Crystal record: SnZn3S4 (P4/mmm)

The starting structure is that of Pb3SnTe4 (P4/mmm), with Te replaced by S and Pb replaced by Zn.

Structure relaxed by PBE in the program VASP. Relaxed separately: the machine-learned potential PET-OMat-S.

Computing times, on virtual CPUs of a shared server
Method | k-points | One run
PBE (VASP) | 9×9×4 | 90 s on 1 CPU
LAK (VASP) | 9×9×4 | 5.4 min on 4 CPUs
PET-OMat-S | n/a | under 1 s on 1 CPU
One run is the wall time to compute the 8-atom cell from scratch, at fixed geometry with those k-points, plus any analysis of its bands, orbitals and charges, which differs between methods.

A machine-learned potential finds that this structure, once disturbed, distorts and gains at least 164 meV per atom. The density of states is a broadened average over interpolated bands, and can be 20% or more from the value at the Fermi level itself. The formation energy's elemental references include the S8 molecule.

data_SnZn3S4
_symmetry_space_group_name_H-M 'P4/mmm'
_symmetry_Int_Tables_number 123
_cell_length_a 3.794
_cell_length_b 3.794
_cell_length_c 10.437
_cell_angle_alpha 90
_cell_angle_beta 90
_cell_angle_gamma 90
loop_
_atom_site_label
_atom_site_fract_x
_atom_site_fract_y
_atom_site_fract_z
S1 0 0 0.2644
S2 0.5 0.5 0
S3 0.5 0.5 0.5
Zn1 0.5 0.5 0.2656
Zn2 0 0 0.5
Sn1 0 0 0

Property | Method and value
Formation energy (eV/atom) | PBE gives −0.403, PET-OMat-S gives −0.414
Volume per atom (Å³) | PBE gives 18.78, PET-OMat-S gives 18.83
Density of states at E_F (states/eV per atom) | PBE gives 0.16

It has no band gap in PBE, and the states at the Fermi level are mainly S p, Sn s and Zn s. Local-orbital rev-vdW-DF2 in the program CP2K disagrees on the formation energy, giving −0.577 eV/atom.

At 0 K, PET-OMat-S finds it unstable, with imaginary vibration at the zone centre (down to 120i cm⁻¹).